Relaxed structures: Ge4AsP3

Hydrostatic pressure was applied to Ge4AsP3. The atoms and the lattice relaxed at each pressure.

Ge4AsP3 (I4mm), relaxed in vdW-DF3-opt1 (Quantum ESPRESSO):
{"group": "I4mm", "cell": {"a": 5.084, "c": 11.428}, "sites": [["As", "2a", 0, 0, 0.2066], ["Ge", "2a", 0, 0, 0.5018], ["Ge", "2a", 0, 0, 0.9888], ["Ge", "4b", 0, 0.5, 0.2515], ["P", "2a", 0, 0, 0.712], ["P", "4b", 0, 0.5, 0.4604]]}

Ge4AsP3 (I4mm), relaxed in r2SCAN+SOC (our DFT code):
{"group": "I4mm", "cell": {"a": 5.063, "c": 11.53}, "sites": [["As", "2a", 0, 0, 0.2059], ["Ge", "2a", 0, 0, 0.5028], ["Ge", "2a", 0, 0, 0.9916], ["Ge", "4b", 0, 0.5, 0.2526], ["P", "2a", 0, 0, 0.7102], ["P", "4b", 0, 0.5, 0.4586]]}

Ge4AsP3 (I4mm), relaxed in HSE06 (our DFT code):
{"group": "I4mm", "cell": {"a": 5.038, "c": 11.533}, "sites": [["As", "2a", 0, 0, 0.2058], ["Ge", "2a", 0, 0, 0.5027], ["Ge", "2a", 0, 0, 0.9906], ["Ge", "4b", 0, 0.5, 0.2528], ["P", "2a", 0, 0, 0.7109], ["P", "4b", 0, 0.5, 0.4587]]}

Ge4AsP3 (I4mm), relaxed in HSEsol (our DFT code):
{"group": "I4mm", "cell": {"a": 5.001, "c": 11.419}, "sites": [["As", "2a", 0, 0, 0.206], ["Ge", "2a", 0, 0, 0.5025], ["Ge", "2a", 0, 0, 0.9904], ["Ge", "4b", 0, 0.5, 0.2524], ["P", "2a", 0, 0, 0.7113], ["P", "4b", 0, 0.5, 0.4591]]}

Ge4AsP3 (I4mm), at 3 GPa, relaxed in r2SCAN (our DFT code):
{"group": "I4mm", "cell": {"a": 5.018, "c": 11.34}, "sites": [["As", "2a", 0, 0, 0.2066], ["Ge", "2a", 0, 0, 0.502], ["Ge", "2a", 0, 0, 0.9905], ["Ge", "4b", 0, 0.5, 0.2518], ["P", "2a", 0, 0, 0.7112], ["P", "4b", 0, 0.5, 0.4596]]}

Ge4AsP3 (I4mm), at 3 GPa, relaxed in PBEsol (our DFT code):
{"group": "I4mm", "cell": {"a": 5.003, "c": 11.157}, "sites": [["As", "2a", 0, 0, 0.2071], ["Ge", "2a", 0, 0, 0.5007], ["Ge", "2a", 0, 0, 0.9868], ["Ge", "4b", 0, 0.5, 0.2504], ["P", "2a", 0, 0, 0.7137], ["P", "4b", 0, 0.5, 0.462]]}

Ge4AsP3 (I4mm), at 3 GPa, relaxed in vdW-DF3-opt1 (Quantum ESPRESSO):
{"group": "I4mm", "cell": {"a": 5.035, "c": 11.235}, "sites": [["As", "2a", 0, 0, 0.2073], ["Ge", "2a", 0, 0, 0.5009], ["Ge", "2a", 0, 0, 0.9876], ["Ge", "4b", 0, 0.5, 0.2506], ["P", "2a", 0, 0, 0.713], ["P", "4b", 0, 0.5, 0.4615]]}

Ge4AsP3 (I4mm), at 3 GPa, relaxed in r2SCAN+SOC (our DFT code):
{"group": "I4mm", "cell": {"a": 5.016, "c": 11.347}, "sites": [["As", "2a", 0, 0, 0.2064], ["Ge", "2a", 0, 0, 0.5021], ["Ge", "2a", 0, 0, 0.9905], ["Ge", "4b", 0, 0.5, 0.2519], ["P", "2a", 0, 0, 0.7111], ["P", "4b", 0, 0.5, 0.4596]]}

Ge4AsP3 (I4mm), at 3 GPa, relaxed in HSEsol (our DFT code):
{"group": "I4mm", "cell": {"a": 4.96, "c": 11.25}, "sites": [["As", "2a", 0, 0, 0.2063], ["Ge", "2a", 0, 0, 0.5019], ["Ge", "2a", 0, 0, 0.9892], ["Ge", "4b", 0, 0.5, 0.2517], ["P", "2a", 0, 0, 0.7122], ["P", "4b", 0, 0.5, 0.46]]}

Ge4AsP3 (I4mm), at 6 GPa, relaxed in r2SCAN (our DFT code):
{"group": "I4mm", "cell": {"a": 4.979, "c": 11.175}, "sites": [["As", "2a", 0, 0, 0.2071], ["Ge", "2a", 0, 0, 0.5013], ["Ge", "2a", 0, 0, 0.9894], ["Ge", "4b", 0, 0.5, 0.251], ["P", "2a", 0, 0, 0.7121], ["P", "4b", 0, 0.5, 0.4605]]}

Ge4AsP3 (I4mm), at 6 GPa, relaxed in PBEsol (our DFT code):
{"group": "I4mm", "cell": {"a": 4.963, "c": 11.01}, "sites": [["As", "2a", 0, 0, 0.2076], ["Ge", "2a", 0, 0, 0.5001], ["Ge", "2a", 0, 0, 0.9858], ["Ge", "4b", 0, 0.5, 0.2497], ["P", "2a", 0, 0, 0.7144], ["P", "4b", 0, 0.5, 0.4629]]}

Ge4AsP3 (I4mm), at 6 GPa, relaxed in vdW-DF3-opt1 (Quantum ESPRESSO):
{"group": "I4mm", "cell": {"a": 4.993, "c": 11.081}, "sites": [["As", "2a", 0, 0, 0.2075], ["Ge", "2a", 0, 0, 0.5004], ["Ge", "2a", 0, 0, 0.9861], ["Ge", "4b", 0, 0.5, 0.2501], ["P", "2a", 0, 0, 0.7139], ["P", "4b", 0, 0.5, 0.4625]]}

Ge4AsP3 (I4mm), at 6 GPa, relaxed in r2SCAN+SOC (our DFT code):
{"group": "I4mm", "cell": {"a": 4.977, "c": 11.186}, "sites": [["As", "2a", 0, 0, 0.2069], ["Ge", "2a", 0, 0, 0.5015], ["Ge", "2a", 0, 0, 0.9895], ["Ge", "4b", 0, 0.5, 0.2512], ["P", "2a", 0, 0, 0.712], ["P", "4b", 0, 0.5, 0.4604]]}

Ge4AsP3 (I4mm), at 6 GPa, relaxed in HSEsol (our DFT code):
{"group": "I4mm", "cell": {"a": 4.924, "c": 11.106}, "sites": [["As", "2a", 0, 0, 0.2067], ["Ge", "2a", 0, 0, 0.5014], ["Ge", "2a", 0, 0, 0.9883], ["Ge", "4b", 0, 0.5, 0.251], ["P", "2a", 0, 0, 0.713], ["P", "4b", 0, 0.5, 0.4608]]}

Ge4AsP3 (I4mm), at 9 GPa, relaxed in r2SCAN (our DFT code):
{"group": "I4mm", "cell": {"a": 4.943, "c": 11.039}, "sites": [["As", "2a", 0, 0, 0.2075], ["Ge", "2a", 0, 0, 0.5008], ["Ge", "2a", 0, 0, 0.9885], ["Ge", "4b", 0, 0.5, 0.2504], ["P", "2a", 0, 0, 0.7128], ["P", "4b", 0, 0.5, 0.4613]]}

Ge4AsP3 (I4mm), at 9 GPa, relaxed in PBEsol (our DFT code):
{"group": "I4mm", "cell": {"a": 4.929, "c": 10.88}, "sites": [["As", "2a", 0, 0, 0.208], ["Ge", "2a", 0, 0, 0.4995], ["Ge", "2a", 0, 0, 0.9848], ["Ge", "4b", 0, 0.5, 0.249], ["P", "2a", 0, 0, 0.7152], ["P", "4b", 0, 0.5, 0.4637]]}

Ge4AsP3 (I4mm), at 9 GPa, relaxed in vdW-DF3-opt1 (Quantum ESPRESSO):
{"group": "I4mm", "cell": {"a": 4.955, "c": 10.948}, "sites": [["As", "2a", 0, 0, 0.2078], ["Ge", "2a", 0, 0, 0.4999], ["Ge", "2a", 0, 0, 0.9851], ["Ge", "4b", 0, 0.5, 0.2495], ["P", "2a", 0, 0, 0.7146], ["P", "4b", 0, 0.5, 0.4633]]}

Ge4AsP3 (I4mm), at 9 GPa, relaxed in LDA (GPAW):
{"group": "I4mm", "cell": {"a": 4.909, "c": 10.828}, "sites": [["As", "2a", 0, 0, 0.2083], ["Ge", "2a", 0, 0, 0.4992], ["Ge", "2a", 0, 0, 0.9849], ["Ge", "4b", 0, 0.5, 0.2488], ["P", "2a", 0, 0, 0.7153], ["P", "4b", 0, 0.5, 0.4639]]}

Ge4AsP3 (I4mm), at 9 GPa, relaxed in r2SCAN+SOC (our DFT code):
{"group": "I4mm", "cell": {"a": 4.941, "c": 11.051}, "sites": [["As", "2a", 0, 0, 0.2073], ["Ge", "2a", 0, 0, 0.501], ["Ge", "2a", 0, 0, 0.9886], ["Ge", "4b", 0, 0.5, 0.2505], ["P", "2a", 0, 0, 0.7127], ["P", "4b", 0, 0.5, 0.4612]]}

Ge4AsP3 (I4mm), at 9 GPa, relaxed in HSE06 (our DFT code):
{"group": "I4mm", "cell": {"a": 4.921, "c": 11.072}, "sites": [["As", "2a", 0, 0, 0.2068], ["Ge", "2a", 0, 0, 0.5013], ["Ge", "2a", 0, 0, 0.9876], ["Ge", "4b", 0, 0.5, 0.2508], ["P", "2a", 0, 0, 0.7133], ["P", "4b", 0, 0.5, 0.4612]]}

Ge4AsP3 (I4mm), at 9 GPa, relaxed in HSEsol (our DFT code):
{"group": "I4mm", "cell": {"a": 4.892, "c": 10.981}, "sites": [["As", "2a", 0, 0, 0.2069], ["Ge", "2a", 0, 0, 0.501], ["Ge", "2a", 0, 0, 0.9873], ["Ge", "4b", 0, 0.5, 0.2505], ["P", "2a", 0, 0, 0.7136], ["P", "4b", 0, 0.5, 0.4616]]}
